Relaxed structures: NbWS3Se

Sheets with different numbers of (100) layers were taken from layered NbWS3Se, stacked as in the bulk. Indices refer to the conventional cell of the ordered crystal (C2/m). Each sheet stands free in vacuum, and its atoms and in-plane lattice relaxed.

A sheet of NbWS3Se (C2/m), 1 layer, relaxed in PBE+D3(BJ) (VASP):
6
Lattice="5.6701 0 0 0 3.2704 0 0 0 16.2801" pbc="T T F"
S 1.931 0 6.505
S 4.704 1.635 6.499
W 3.785 0 8.042
Nb 0.966 1.635 8.041
S 4.71 1.635 9.575
Se 1.927 0 9.795

A sheet of NbWS3Se (C2/m), 2 layers, relaxed in PBE+D3(BJ) (VASP):
12
Lattice="5.6611 0 0 0 3.2642 0 0 0 22.3262" pbc="T T F"
S 1.933 0 6.483
S 4.697 1.632 6.478
W 3.786 0 8.029
Nb 0.962 1.632 8.024
S 4.705 1.632 9.565
Se 1.926 0 9.766
Se 0.825 1.632 12.56
S 3.707 0 12.761
Nb 1.788 0 14.302
W 4.626 1.632 14.297
S 3.715 0 15.848
S 0.818 1.632 15.843
